Monoclinic HfZr5N6 from first principles

The starting structure is that of ZrN (P-3m1), with 1/6 of the Zr replaced by Hf in one ordered arrangement.

VASP relaxed the cell in PBEsol, with PBE PAW potentials (N, Zr_sv, Hf_pv), a 520 eV cutoff, Gaussian smearing of 0.1 eV. A copy was also relaxed with the machine-learned potential PET-MAD-S 1.6.

Computing times, on virtual CPUs of a shared server
Method | k-points | One run
PBEsol (VASP) | 11×11×5 | 3 min on 6 CPUs
r2SCAN (VASP) | 11×11×5 | 6.2 min on 16 CPUs
PET-MAD-S 1.6 | n/a | under 1 s on 1 CPU
One run is the wall time to compute the 12-atom cell from scratch, at fixed geometry with those k-points, plus any analysis of its bands, orbitals and charges, which differs between methods.

The density of states is a broadened average over interpolated bands, and can be 20% or more from the value at the Fermi level itself.

The crystal is monoclinic (Cm). Its primitive cell in fractional coordinates:
a, b, c = 3.157, 6.281, 7.711 Å; α, β, γ = 107.49°, 90°, 104.56°
N 0.0004 0.0007 0.0001
N 0.8335 0.667 0.1668
N 0.6674 0.3347 0.3361
N 0.5015 0.003 0.5023
N 0.3309 0.6619 0.6651
N 0.1664 0.3327 0.8296
Zr 0.3058 0.6116 0.3613
Zr 0.028 0.0559 0.306
Zr 0.9718 0.9436 0.6945
Zr 0.6391 0.2782 0.0276
Zr 0.3612 0.7224 0.972
Hf 0.6941 0.3883 0.6386

Property | PBEsol | PET-MAD-S 1.6
Formation energy (eV/atom) | −1.929 | −1.967
Volume per atom (Å³) | 11.72 | 11.94
Bulk modulus (GPa) | n/a | 239
Density of states within 0.4 eV of E_F (states/eV per atom) | 0.26 | n/a

It has no band gap in PBEsol, and the states at the Fermi level are mainly Zr d.

At 0 K, PET-MAD-S 1.6 finds no imaginary vibration in a supercell of 24 atoms.